Relaxed structures: K2ZrWO6

The amount of N in K2ZrWO6 was varied, by putting it in place of one O atom (next to 2 W) in cells of 20 and 10 atoms. In each cell the atoms and the lattice relaxed.

N substituting for O (next to 2 W) in K2ZrWO6 (P4/mmm), 8.33% N, relaxed in PBEsol (VASP):
{"group": "Fmmm", "cell": {"a": 8.066, "b": 8.077, "c": 16.291}, "sites": [["K", "16n", 0.2458, 0, 0.1262], ["N", "4b", 0, 0, 0.5], ["O", "4a", 0, 0, 0], ["O", "8e", 0.25, 0.25, 0], ["O", "8f", 0.25, 0.25, 0.25], ["O", "8i", 0, 0, 0.2502], ["O", "16m", 0, 0.249, 0.1158], ["W", "8h", 0, 0.243, 0.5], ["Zr", "8c", 0, 0.25, 0.25]]}

N substituting for O (next to 2 W) in K2ZrWO6 (P4/mmm), 16.7% N, relaxed in PBEsol (VASP):
10
Lattice="0 0 4.0546 -4.0405 0 0 0 -8.1578 0" pbc="T T T"
O 0 -6.267 0
O -2.02 -4.079 0
Zr 0 -4.079 0
O 0 -1.891 0
O -2.02 0 0
W 0 0 0
K -2.02 -6.074 2.027
O 0 -4.079 2.027
K -2.02 -2.084 2.027
N 0 0 2.027
